Relaxed structures: Mg3S2Se

In Mg3S2Se, every Mg atom was replaced by Ca or Cd. Each began in the structure of Mg3S2Se, and the atoms and the lattice relaxed within its symmetry.

Mg3S2Se (Immm), relaxed in r2SCAN (VASP):
{"group": "Immm", "cell": {"a": 3.733, "b": 5.291, "c": 11.213}, "sites": [["Mg", "2a", 0, 0, 0], ["Mg", "4i", 0, 0, 0.3253], ["S", "4j", 0, 0.5, 0.3335], ["Se", "2d", 0, 0.5, 0]]}

Mg3S2Se (Immm), relaxed in r2SCAN-L (VASP):
{"group": "Immm", "cell": {"a": 3.72, "b": 5.268, "c": 11.168}, "sites": [["Mg", "2a", 0, 0, 0], ["Mg", "4i", 0, 0, 0.3245], ["S", "4j", 0, 0.5, 0.3336], ["Se", "2d", 0, 0.5, 0]]}

Ca3S2Se (Immm), relaxed in PBEsol (VASP):
{"group": "Immm", "cell": {"a": 4.039, "b": 5.725, "c": 12.133}, "sites": [["Ca", "2a", 0, 0, 0], ["Ca", "4i", 0, 0, 0.3271], ["S", "4j", 0, 0.5, 0.3341], ["Se", "2d", 0, 0.5, 0]]}

Ca3S2Se (Immm), relaxed in LDA (Quantum ESPRESSO):
{"group": "Immm", "cell": {"a": 3.984, "b": 5.646, "c": 11.965}, "sites": [["Ca", "2a", 0, 0, 0], ["Ca", "4i", 0, 0, 0.3272], ["S", "4j", 0, 0.5, 0.3342], ["Se", "2d", 0, 0.5, 0]]}

Ca3S2Se (Immm), relaxed in r2SCAN-L (VASP):
{"group": "Immm", "cell": {"a": 4.06, "b": 5.754, "c": 12.193}, "sites": [["Ca", "2a", 0, 0, 0], ["Ca", "4i", 0, 0, 0.3271], ["S", "4j", 0, 0.5, 0.334], ["Se", "2d", 0, 0.5, 0]]}

Cd3S2Se (Immm), relaxed in PBEsol (VASP):
{"group": "Immm", "cell": {"a": 3.869, "b": 5.494, "c": 11.641}, "sites": [["Cd", "2a", 0, 0, 0], ["Cd", "4i", 0, 0, 0.3254], ["S", "4j", 0, 0.5, 0.3339], ["Se", "2d", 0, 0.5, 0]]}

Cd3S2Se (Immm), relaxed in r2SCAN-L (VASP):
{"group": "Immm", "cell": {"a": 3.924, "b": 5.557, "c": 11.773}, "sites": [["Cd", "2a", 0, 0, 0], ["Cd", "4i", 0, 0, 0.3254], ["S", "4j", 0, 0.5, 0.3337], ["Se", "2d", 0, 0.5, 0]]}
